Relaxed structures: Hg2ZnSe3

The amount of Al in Hg2ZnSe3 was varied, by putting it in place of one Zn atom in cells of 54 and 24 atoms. In each cell the atoms and the lattice relaxed.

Hg2ZnSe3 (C2), relaxed in r2SCAN:
{"group": "C2", "cell": {"a": 6.791, "b": 4.649, "c": 9.788, "beta": 95.6}, "sites": [["Hg", "4c", 0.1349, 0.1513, 0.677], ["Se", "2b", 0, 0.5063, 0.5], ["Se", "4c", 0.247, 0.2942, 0.1423], ["Zn", "2a", 0, 0.6026, 0]]}

Al substituting for Zn in Hg2ZnSe3 (C2), 11.1% Al, relaxed in r2SCAN:
54
Lattice="3.0126 6.8857 -9.698 -3.0126 6.8857 9.698 7.1257 0 10.1451" pbc="T T T"
Hg 4.096 6.183 -6.429
Se 3.219 9.11 -4.82
Hg 2.317 6.202 -3.089
Se 1.603 3.284 -1.339
Se 1.59 7.851 -1.34
Se 4.988 5.574 -1.176
Zn 0.02 1.858 -0.045
Zn 3.379 4.171 0.149
Zn 3.379 8.68 0.149
Zn 6.776 6.428 0.312
Se 1.842 0.903 1.441
Se 1.771 5.574 1.474
Se 1.777 10.106 1.488
Se 5.156 3.284 1.637
Se 5.169 7.851 1.638
Se 8.564 5.559 1.795
Hg 1.055 3.943 3.245
Hg 1.051 8.461 3.241
Hg 4.441 1.673 3.437
Hg 4.442 6.202 3.387
Hg 4.379 10.774 3.414
Hg 7.815 8.488 3.534
Hg 7.813 3.926 3.55
Se 0.163 6.824 4.936
Se 0.187 11.413 4.95
Se 3.56 4.527 5.046
Se 3.54 9.11 5.118
Se 3.584 13.71 5.06
Se 6.942 6.836 5.222
Se 6.942 11.4 5.222
Hg -0.632 3.888 6.582
Hg -0.694 8.559 6.559
Hg 2.662 6.183 6.727
Hg 2.696 1.575 6.755
Hg 2.691 10.829 6.751
Hg 6.071 3.926 6.893
Hg 6.069 8.488 6.909
Se -1.37 5.503 8.399
Se 1.969 3.22 8.508
Se 5.321 5.559 8.648
Se 1.905 7.788 8.555
Se 5.366 0.939 8.656
Se 5.327 10.124 8.673
Al 0.367 6.399 9.847
Zn 3.784 4.068 9.944
Zn 3.726 8.744 10.041
Zn 7.109 6.428 10.131
Zn 7.088 10.953 10.197
Se 2.104 5.503 11.295
Se 5.545 3.238 11.468
Se 5.506 7.825 11.485
Hg 4.814 6.19 13.262
Se 3.93 9.142 14.92
Hg 3.045 6.19 16.577

Al substituting for Zn in Hg2ZnSe3 (C2), 11.1% Al, relaxed in PBE:
54
Lattice="3.0418 7.1724 -9.7856 -3.0418 7.1724 9.7856 7.1683 0 10.2285" pbc="T T T"
Hg 4.127 6.466 -6.492
Se 3.223 4.807 -4.789
Hg 2.348 6.499 -3.114
Se 1.601 3.364 -1.332
Se 1.585 8.122 -1.33
Se 5.006 5.754 -1.17
Zn 0.029 1.863 -0.052
Zn 3.403 4.28 0.148
Zn 3.403 8.977 0.148
Zn 6.822 6.629 0.308
Se 1.876 0.871 1.431
Se 1.801 5.754 1.465
Se 1.804 10.48 1.471
Se 5.206 3.364 1.627
Se 5.222 8.122 1.626
Se 8.638 5.736 1.783
Hg 1.051 4.147 3.27
Hg 1.049 8.863 3.264
Hg 4.459 6.499 3.409
Hg 4.394 11.276 3.438
Hg 4.456 1.778 3.461
Hg 7.852 4.131 3.574
Hg 7.857 8.879 3.556
Se 0.201 2.423 4.929
Se 0.167 7.21 4.973
Se 3.598 0.038 5.107
Se 3.584 4.807 5.084
Se 3.564 9.596 5.152
Se 6.988 2.446 5.262
Se 6.988 7.214 5.262
Hg -0.629 4.103 6.643
Hg -0.691 8.95 6.62
Hg 2.716 1.69 6.817
Hg 2.68 6.466 6.787
Hg 2.714 11.32 6.81
Hg 6.123 4.131 6.949
Hg 6.118 8.879 6.968
Se -1.402 5.682 8.496
Se 1.961 3.308 8.61
Se 5.337 5.736 8.741
Se 1.888 8.044 8.65
Se 5.38 0.925 8.75
Se 5.333 10.485 8.766
Al 0.362 6.591 9.933
Zn 3.818 4.166 10.022
Zn 3.736 9.035 10.133
Zn 7.154 6.629 10.216
Zn 7.115 11.339 10.287
Se 2.125 5.682 11.37
Se 5.601 3.312 11.544
Se 5.553 8.097 11.559
Hg 4.838 6.496 13.382
Se 3.946 4.803 15.047
Hg 3.054 6.496 16.712

Al substituting for Zn in Hg2ZnSe3 (C2), 25% Al, relaxed in r2SCAN:
24
Lattice="6.6675 -4.6401 0.2924 -6.6675 -4.6401 -0.2924 -0.3487 4.6401 -9.9598" pbc="T T T"
Zn -0.348 1.796 -9.874
Se -1.968 -1.408 -8.723
Se 1.433 -3.711 -8.472
Se 1.422 0.874 -8.436
Se 4.765 -1.392 -8.31
Hg 0.75 -5.364 -6.669
Hg 4.085 -3.093 -6.602
Hg -2.916 -2.615 -6.564
Hg 0.701 -0.728 -6.65
Se -3.498 -0.056 -5.195
Se -0.174 -2.389 -4.98
Se -0.174 2.296 -4.98
Se 3.149 -0.056 -4.765
Hg -4.433 -3.093 -3.358
Hg 2.567 -2.615 -3.395
Hg -1.099 -5.364 -3.29
Hg -1.05 -0.728 -3.31
Se -1.782 -3.711 -1.488
Se 1.553 -6.032 -1.357
Se 4.897 -3.766 -1.232
Se 1.619 -1.408 -1.236
Zn -0.001 -7.484 -0.086
Al -3.334 -5.095 -0.146
Zn 3.334 -5.181 0.146

Al substituting for Zn in Hg2ZnSe3 (C2), 25% Al, relaxed in PBE:
24
Lattice="6.723 -4.8128 0.2838 -6.723 -4.8128 -0.2838 -0.3341 4.8128 -10.0621" pbc="T T T"
Zn -0.312 1.791 -9.993
Se -1.969 -1.514 -8.807
Se 1.476 -3.923 -8.585
Se 1.489 0.875 -8.553
Se 4.852 -1.513 -8.451
Hg 0.793 -5.547 -6.731
Hg 4.131 -3.199 -6.722
Hg 0.717 -0.688 -6.732
Hg -2.927 -2.626 -6.556
Se -3.513 0.036 -5.263
Se -3.545 -4.777 -5.083
Se -0.167 -7.163 -5.031
Se -0.167 -2.345 -5.031
Hg 2.593 -2.626 -3.506
Hg -1.127 -5.547 -3.331
Hg -4.465 -3.199 -3.34
Hg -1.051 -0.688 -3.33
Se -1.81 -3.923 -1.477
Se 1.537 -6.325 -1.327
Se 1.635 -1.514 -1.255
Se 4.899 -3.938 -1.225
Zn -0.022 -7.835 -0.069
Al -3.361 -5.364 -0.142
Zn 3.361 -5.452 0.142
